Relaxed structures: Mg3ZnSe4

The amount of Br in Mg3ZnSe4 was varied, by putting it in place of one Se atom (next to 3 Mg and 3 Zn) in cells of 32 and 8 atoms. In each cell the atoms and the lattice relaxed.

Br substituting for Se (next to 3 Mg and 3 Zn) in Mg3ZnSe4 (R-3m), 6.25% Br, relaxed in PBEsol (VASP):
{"group": "R3m", "cell": {"a": 7.688, "c": 37.51}, "sites": [["Br", "3a", 0, 0, 0.1234], ["Mg", "3a", 0, 0, 0.2487], ["Mg", "3a", 0, 0, 0.7508], ["Mg", "3a", 0, 0, 0.9996], ["Mg", "9b", 0.0059, 0.5029, 0.2496], ["Mg", "9b", 0.167, 0.3339, 0.333], ["Mg", "9b", 0.172, 0.344, 0.0831], ["Se", "3a", 0, 0, 0.3744], ["Se", "3a", 0, 0, 0.6245], ["Se", "3a", 0, 0, 0.876], ["Se", "9b", 0.0027, 0.5014, 0.8718], ["Se", "9b", 0.167, 0.3341, 0.9577], ["Se", "9b", 0.1672, 0.3344, 0.7087], ["Se", "9b", 0.1672, 0.3344, 0.4602], ["Zn", "3a", 0, 0, 0.4995], ["Zn", "9b", 0.0226, 0.5113, 0.5035]]}

Br substituting for Se (next to 3 Mg and 3 Zn) in Mg3ZnSe4 (R-3m), 25% Br, relaxed in PBEsol (VASP):
8
Lattice="0 3.3504 -1.9343 0 0 3.8687 13.0294 1.1168 -1.9343" pbc="T T T"
Zn 0.429 3.35 -1.934
Se 4.908 3.35 -1.934
Mg 9.578 3.35 -1.934
Se 1.693 2.234 0
Mg 6.443 2.234 0
Br 11.163 2.234 0
Mg 3.316 1.117 1.934
Se 8.073 1.117 1.934
